Cd4Cu4As3P (I4mm)

Cd4Cu4As3P was derived from MgCuAs (P4/nmm) by replacing 25% of the As by P in an ordered pattern, then replacing Mg by Cd.

How was it computed?
PBEsol: plane-wave DFT, gave the structure
HSE06: hybrid DFT, relaxed for itself
PET-OMAD-S: machine-learned potential, relaxed for itself

Computing times, on virtual CPUs of a shared AMD EPYC server
Method | k-points | One run
PBEsol | 6×6×6 | 71 s on 1 CPU
r2SCAN | 6×6×6 | 70 s on 1 CPU
HSE06 | 6×6×6 | 82 s on 12 CPUs
HISS | 6×6×6 | 81 s on 12 CPUs
PET-OMAD-S | n/a | under 1 s on 1 CPU
One run is the wall time to compute the 12-atom cell from scratch, at fixed geometry with those k-points, plus any analysis of its bands, orbitals and charges, which differs between methods.

A machine-learned potential finds that this structure, once disturbed, distorts and gains at least 9 meV per atom. PBEsol: This metal's shear constants change too much with the k-mesh or smearing to give. The formation energy's elemental references include orthorhombic P. HSE06 tends to make a metal's bands too wide and its moments too large, so a GGA is often nearer to measurement. The density of states is a broadened average over interpolated bands, and can be 20% or more from the value at the Fermi level itself.

What does the calculation predict?
Property | Method and value
Formation energy (eV/atom) | PBEsol gives −0.001, HSE06 gives −0.081, PET-OMAD-S gives 0.001
Volume per atom (Å³) | PBEsol gives 17.08, HSE06 gives 17.65, PET-OMAD-S gives 17.07
Bulk modulus (GPa) | PBEsol gives 91, PET-OMAD-S gives 84
Density of states within 0.4 eV of E_F (states/eV per atom) | PBEsol gives 0.27, HSE06 gives 0.20

It has no band gap in PBEsol. It has none in HSE06 or HISS either.

What is known of its stability?
At 0 K, PBEsol finds no imaginary vibration at the zone centre, though PET-OMAD-S finds it unstable, with imaginary vibration in a supercell of 48 atoms (down to 52i cm⁻¹).

Where are the atoms?
The crystal is tetragonal (I4mm). Its primitive cell in extended XYZ format, in Å:
12
Lattice="-4.1033 4.1033 0 -4.1033 -4.1033 0 4.1033 0 6.0871" pbc="T T T"
Cd -6.155 0 1.933
Cd -2.052 0 2.032
Cd 0 2.052 4.15
Cd 0 -2.052 4.15
Cu 3.958 0 6.046
Cu 0.145 0 6.046
Cu 2.052 -1.906 6.046
Cu 2.052 1.906 6.046
P 2.052 0 4.585
As -2.052 0 4.682
As -4.103 -2.052 1.491
As -4.103 2.052 1.491